Y3LuN2Bi2 (Imma)

This crystal was derived from Y2NBi (P4/nmm) by replacing 25% of the Y by Lu in an ordered pattern.

Method
r2SCAN: meta-GGA DFT (VASP), gave the structure
PBEsol: plane-wave DFT (VASP), relaxed for itself
MACE-MPA-0: machine-learned potential, relaxed for itself

Computing times, on virtual CPUs of a shared Intel Xeon server
Method | k-points | One run
r2SCAN (VASP) | 6×6×6 | 11 min on 16 CPUs
PBEsol (VASP) | 6×6×6 | 4.1 min on 16 CPUs
MACE-MPA-0 | n/a | under 1 s on 1 CPU
One run is the wall time to compute the 16-atom cell from scratch, at fixed geometry with those k-points, plus any analysis of its bands, orbitals and charges, which differs between methods.

The density of states is a broadened average over interpolated bands, and can be 20% or more from the value at the Fermi level itself.

Structure
The crystal is orthorhombic (Imma). Its primitive cell in extended XYZ format, in Å:
16
Lattice="-4.5306 0 -4.5306 -4.5307 0 4.5307 4.5306 9.0001 0" pbc="T T T"
N -6.796 0.685 0
N -2.265 0.708 0
N 0 8.315 -2.265
N 0 8.292 2.265
Y -4.53 0 -4.53
Y -4.531 0 0
Y -6.796 0 -2.265
Y -2.265 0 -2.265
Y -6.796 2.898 0
Y 0 6.102 -2.265
Lu -2.265 2.86 0
Lu 0 6.14 2.265
Bi 2.265 6.184 0
Bi -2.265 6.136 0
Bi -4.531 2.816 2.265
Bi -4.531 2.864 -2.265

Properties
Property | Method and value
Formation energy (eV/atom) | r2SCAN gives −1.508, PBEsol gives −1.360, MACE-MPA-0 gives −1.281
Volume per atom (Å³) | r2SCAN gives 23.09, PBEsol gives 22.37, MACE-MPA-0 gives 23.05
Bulk modulus (GPa) | MACE-MPA-0 gives 72
Density of states within 0.4 eV of E_F (states/eV per atom) | r2SCAN gives 0.09, PBEsol gives 0.14

It has no band gap in r2SCAN, and the states at the Fermi level are mainly Y d and Bi p.

Stability
At 0 K, MACE-MPA-0 finds no imaginary vibration in a supercell of 64 atoms. Its r2SCAN energy of mixing from Y2NBi and Lu2NBi in the P4/nmm structure is +17 meV/atom.